Relaxed structures: Ta4Nb3W

In Ta4Nb3W, every Nb atom was replaced by Ti, V, Zr or Mo. Each began in the structure of Ta4Nb3W, and the atoms and the lattice relaxed within its symmetry.

Ta4Ti3W (P4/mmm), unstable to distortion according to a learned potential, relaxed in PBEsol (VASP):
{"group": "P4/mmm", "cell": {"a": 3.209, "c": 13.076}, "sites": [["Ta", "2g", 0, 0, 0.124], ["Ta", "2g", 0, 0, 0.3796], ["Ti", "1c", 0.5, 0.5, 0], ["Ti", "2h", 0.5, 0.5, 0.2501], ["W", "1d", 0.5, 0.5, 0.5]]}

Ta4V3W (P4/mmm), relaxed in PBEsol (VASP):
{"group": "P4/mmm", "cell": {"a": 3.159, "c": 12.577}, "sites": [["Ta", "2g", 0, 0, 0.1231], ["Ta", "2g", 0, 0, 0.371], ["V", "1c", 0.5, 0.5, 0], ["V", "2h", 0.5, 0.5, 0.2462], ["W", "1d", 0.5, 0.5, 0.5]]}

Ta4Zr3W (P4/mmm), unstable to distortion according to a learned potential, relaxed in PBEsol (VASP):
{"group": "P4/mmm", "cell": {"a": 3.282, "c": 14.0}, "sites": [["Ta", "2g", 0, 0, 0.1266], ["Ta", "2g", 0, 0, 0.391], ["W", "1d", 0.5, 0.5, 0.5], ["Zr", "1c", 0.5, 0.5, 0], ["Zr", "2h", 0.5, 0.5, 0.2564]]}

Ta4Mo3W (P4/mmm), relaxed in PBEsol (VASP):
{"group": "P4/mmm", "cell": {"a": 3.199, "c": 12.801}, "sites": [["Mo", "1c", 0.5, 0.5, 0], ["Mo", "2h", 0.5, 0.5, 0.2497], ["Ta", "2g", 0, 0, 0.1247], ["Ta", "2g", 0, 0, 0.374], ["W", "1d", 0.5, 0.5, 0.5]]}

Ta4Mo3W (P4/mmm), held on the lattice of Ta4Nb3W, relaxed in r2SCAN (VASP):
{"group": "P4/mmm", "cell": {"a": 3.28, "c": 13.188}, "sites": [["Mo", "1c", 0.5, 0.5, 0], ["Mo", "2h", 0.5, 0.5, 0.25], ["Ta", "2g", 0, 0, 0.1248], ["Ta", "2g", 0, 0, 0.3744], ["W", "1d", 0.5, 0.5, 0.5]]}

Ta4Mo3W (P4/mmm), held on the lattice of Ta4Nb3W, relaxed in PBEsol (VASP):
{"group": "P4/mmm", "cell": {"a": 3.255, "c": 13.061}, "sites": [["Mo", "1c", 0.5, 0.5, 0], ["Mo", "2h", 0.5, 0.5, 0.2499], ["Ta", "2g", 0, 0, 0.1248], ["Ta", "2g", 0, 0, 0.3743], ["W", "1d", 0.5, 0.5, 0.5]]}
